Relaxed structures: Y8C4Bi

Films of Y8C4Bi with (110) faces were cut to different thicknesses. Each has the bulk's composition, and bare surfaces. Indices refer to the conventional cell of the ordered crystal (C2/m). The in-plane lattice was held at the bulk's, and all atoms relaxed.

Y8C4Bi (C2/m), relaxed in PBEsol:
{"group": "C2/m", "cell": {"a": 17.291, "b": 3.599, "c": 11.792, "beta": 130.82}, "sites": [["Bi", "2a", 0, 0, 0], ["C", "4i", 0.148, 0, 0.46], ["C", "4i", 0.1653, 0.5, 0.8287], ["Y", "4i", 0.041, 0, 0.7372], ["Y", "4i", 0.131, 0.5, 0.5883], ["Y", "4i", 0.1654, 0.5, 0.3404], ["Y", "4i", 0.2059, 0.5, 0.0697]]}

The (110) surface of Y8C4Bi (C2/m), 3.5 Å film, relaxed in r2SCAN:
13
Lattice="8.9615 0.0184 0 -1.2837 9.1726 0 0 0 15.5609" pbc="T T F"
Y -0.71 5.573 6.392
Y 2.512 0.077 6.812
Y 4.231 4.048 6.878
Y 4.993 7.51 7.028
C 6.093 5.47 7.172
C 3.204 2.122 7.61
Bi 8.219 0.636 7.78
C 2.988 8.303 7.951
C 0.098 4.955 8.389
Y 1.199 2.915 8.533
Y 4.963 1.175 8.749
Y 1.961 6.377 8.683
Y 6.902 4.852 9.169

The (110) surface of Y8C4Bi (C2/m), 3.5 Å film, relaxed in PBEsol:
13
Lattice="8.8306 0.0001 0 -1.2834 9.0604 0 0 0 15.5609" pbc="T T F"
Y -0.689 5.457 6.394
Y 2.448 0.079 6.821
Y 4.157 3.973 6.882
Y 4.911 7.406 6.962
C 6 5.386 7.159
C 3.139 2.084 7.657
Bi 8.097 0.611 7.78
C 2.941 8.198 7.904
C 0.08 4.897 8.402
Y 1.17 2.877 8.599
Y 4.916 1.143 8.74
Y 1.924 6.31 8.679
Y 6.769 4.826 9.167

The (110) surface of Y8C4Bi (C2/m), 6.9 Å film, relaxed in r2SCAN:
26
Lattice="8.9615 0.0184 0 -1.2837 9.1726 0 0 0 19.031" pbc="T T F"
Y 2.967 0.056 6.644
Y 5.077 3.867 6.552
Y 7.745 6.159 6.568
C 3.706 2.118 7.117
Bi 8.801 0.094 7.445
Y 4.353 7.151 7.573
Y 1.869 3.32 7.833
C 0.187 4.937 7.796
C 6.025 5.484 7.982
C 2.635 8.41 8.635
Y 4.858 1.386 8.989
Y 7.573 3.961 9.097
Y 1.174 6.488 9.14
Y 4.275 4.554 9.891
Y 6.837 7.1 9.934
Y 1.874 0.483 10.042
C 2.814 2.632 10.396
C -0.576 5.558 11.049
C 5.262 6.106 11.235
Y 3.58 7.723 11.198
Y 1.096 3.891 11.458
Bi 6.893 1.794 11.586
C 1.743 8.924 11.914
Y 3.766 1.813 12.387
Y 6.665 4.902 12.463
Y 0.372 7.175 12.479

The (110) surface of Y8C4Bi (C2/m), 6.9 Å film, relaxed in PBEsol:
26
Lattice="8.8306 0.0001 0 -1.2834 9.0604 0 0 0 19.031" pbc="T T F"
Y 4.942 3.857 6.562
Y 7.6 6.134 6.617
Y 2.865 0.022 6.699
C 3.64 2.078 7.14
Bi 8.529 0.185 7.482
Y 4.305 7.154 7.598
C 0.177 4.902 7.785
Y 1.795 3.216 7.895
C 5.896 5.413 8.01
C 2.55 8.31 8.669
Y 4.803 1.376 8.994
Y 7.457 3.874 9.089
Y 1.154 6.378 9.168
Y 4.193 4.515 9.863
Y 6.72 7.019 9.942
Y 1.827 0.457 10.037
C 2.797 2.583 10.362
C -0.549 5.48 11.021
Y 3.552 7.677 11.136
C 5.17 5.991 11.246
Y 1.042 3.739 11.433
Bi 6.932 1.648 11.549
C 1.707 8.815 11.891
Y 3.765 1.811 12.332
Y 6.578 4.759 12.415
Y 0.405 7.036 12.469

The (110) surface of Y8C4Bi (C2/m), 10.4 Å film, relaxed in r2SCAN:
39
Lattice="8.9615 0.0184 0 -1.2837 9.1726 0 0 0 22.5011" pbc="T T F"
Y 4.547 4.212 6.416
Y 7.669 5.818 6.463
Y 1.902 9.127 6.603
C 3.771 2.132 6.961
Bi -1.119 8.813 7.433
C 0.139 4.644 7.668
Y 4.614 7.393 7.655
Y 1.785 2.963 7.87
C 5.839 5.325 8.037
C 2.72 8.444 8.748
Y 4.843 1.569 8.926
Y 1.155 6.296 8.916
Y 7.55 3.91 9.138
Y 4.211 4.788 9.963
Y 6.829 7.082 10.089
Y 1.966 0.379 10.183
C 2.92 2.591 10.169
C -0.532 5.418 10.8
Y 3.53 7.936 11.07
Bi 7.476 1.253 11.251
Y 1.176 3.724 11.431
C 5.238 6.242 11.701
Y 4.024 2.108 12.318
C 1.786 9.068 12.332
Y 6.838 4.596 12.412
Y 0.495 6.872 12.538
Y 6.118 7.768 13.363
Y 1.147 0.918 13.575
Y 3.551 5.364 13.585
C 1.985 3.215 13.754
C 7.829 6.353 14.464
Y 2.921 8.696 14.631
Y 0.092 4.267 14.846
C 4.567 7.015 14.833
Bi 5.825 2.846 15.068
C 2.218 0.355 15.54
Y 2.803 2.533 15.898
Y 5.998 5.859 16.038
Y 0.159 7.447 16.085

The (110) surface of Y8C4Bi (C2/m), 10.4 Å film, relaxed in PBEsol:
39
Lattice="8.8306 0.0001 0 -1.2834 9.0604 0 0 0 22.5011" pbc="T T F"
Y 4.484 4.162 6.467
Y 7.535 5.818 6.52
Y 1.799 8.999 6.67
C 3.693 2.106 6.991
Bi -1.214 8.813 7.499
C 0.134 4.635 7.681
Y 4.529 7.348 7.709
Y 1.734 2.916 7.918
C 5.725 5.293 8.078
C 2.628 8.352 8.779
Y 4.784 1.552 8.94
Y 1.122 6.231 8.984
Y 7.424 3.845 9.132
Y 4.135 4.731 9.98
Y 6.706 6.989 10.104
Y 1.924 0.377 10.193
C 2.903 2.575 10.171
C -0.524 5.351 10.773
Y 3.485 7.868 11.079
Bi 7.364 1.222 11.251
Y 1.128 3.636 11.422
C 5.137 6.153 11.728
Y 3.973 2.067 12.308
C 1.711 8.929 12.33
Y 6.738 4.515 12.397
Y 0.479 6.774 12.521
Y 6.02 7.659 13.369
Y 3.492 5.273 13.517
Y 1.113 0.891 13.561
C 1.986 3.152 13.723
C 7.719 6.211 14.423
Y 2.88 8.588 14.583
Y 0.084 4.156 14.792
C 4.48 6.87 14.82
Bi 5.828 2.691 15.003
C 2.204 0.338 15.511
Y 2.815 2.505 15.832
Y 5.909 5.686 15.981
Y 0.13 7.342 16.034
